Relaxed structures: BeZnTe2

Biaxial strain was applied to BeZnTe2 in the (001) plane. Positive strain is tensile. The atoms and the rest of the lattice relaxed, so that the only stress is the imposed one.

BeZnTe2 (P-4m2), -1.5% biaxial strain in the (001) plane, relaxed in PBEsol (VASP):
{"group": "P-4m2", "cell": {"a": 4.057, "c": 5.963}, "sites": [["Be", "1d", 0, 0, 0.5], ["Te", "2g", 0, 0.5, 0.7287], ["Zn", "1b", 0.5, 0.5, 0]]}

BeZnTe2 (P-4m2), -1.5% biaxial strain in the (001) plane, relaxed in WC (GPAW):
{"group": "P-4m2", "cell": {"a": 4.051, "c": 5.956}, "sites": [["Be", "1d", 0, 0, 0.5], ["Te", "2g", 0, 0.5, 0.7294], ["Zn", "1b", 0.5, 0.5, 0]]}

BeZnTe2 (P-4m2), -0.75% biaxial strain in the (001) plane, relaxed in PBEsol (VASP):
{"group": "P-4m2", "cell": {"a": 4.088, "c": 5.921}, "sites": [["Be", "1d", 0, 0, 0.5], ["Te", "2g", 0, 0.5, 0.7288], ["Zn", "1b", 0.5, 0.5, 0]]}

BeZnTe2 (P-4m2), -0.75% biaxial strain in the (001) plane, relaxed in WC (GPAW):
{"group": "P-4m2", "cell": {"a": 4.082, "c": 5.914}, "sites": [["Be", "1d", 0, 0, 0.5], ["Te", "2g", 0, 0.5, 0.7295], ["Zn", "1b", 0.5, 0.5, 0]]}

BeZnTe2 (P-4m2), +0.75% biaxial strain in the (001) plane, relaxed in PBEsol (VASP):
{"group": "P-4m2", "cell": {"a": 4.15, "c": 5.836}, "sites": [["Be", "1d", 0, 0, 0.5], ["Te", "2g", 0, 0.5, 0.7288], ["Zn", "1b", 0.5, 0.5, 0]]}

BeZnTe2 (P-4m2), +0.75% biaxial strain in the (001) plane, relaxed in WC (GPAW):
{"group": "P-4m2", "cell": {"a": 4.144, "c": 5.828}, "sites": [["Be", "1d", 0, 0, 0.5], ["Te", "2g", 0, 0.5, 0.7295], ["Zn", "1b", 0.5, 0.5, 0]]}

BeZnTe2 (P-4m2), +1.5% biaxial strain in the (001) plane, relaxed in PBEsol (VASP):
{"group": "P-4m2", "cell": {"a": 4.181, "c": 5.792}, "sites": [["Be", "1d", 0, 0, 0.5], ["Te", "2g", 0, 0.5, 0.7289], ["Zn", "1b", 0.5, 0.5, 0]]}

BeZnTe2 (P-4m2), +1.5% biaxial strain in the (001) plane, relaxed in WC (GPAW):
{"group": "P-4m2", "cell": {"a": 4.175, "c": 5.784}, "sites": [["Be", "1d", 0, 0, 0.5], ["Te", "2g", 0, 0.5, 0.7295], ["Zn", "1b", 0.5, 0.5, 0]]}

BeZnTe2 (P-4m2), +1.5% biaxial strain in the (001) plane, other dimensions held, relaxed in PBEsol (VASP):
{"group": "P-4m2", "cell": {"a": 4.181, "c": 5.879}, "sites": [["Be", "1d", 0, 0, 0.5], ["Te", "2g", 0, 0.5, 0.7292], ["Zn", "1b", 0.5, 0.5, 0]]}

BeZnTe2 (P-4m2), +1.5% biaxial strain in the (001) plane, other dimensions held, relaxed in WC (GPAW):
{"group": "P-4m2", "cell": {"a": 4.175, "c": 5.875}, "sites": [["Be", "1d", 0, 0, 0.5], ["Te", "2g", 0, 0.5, 0.7298], ["Zn", "1b", 0.5, 0.5, 0]]}
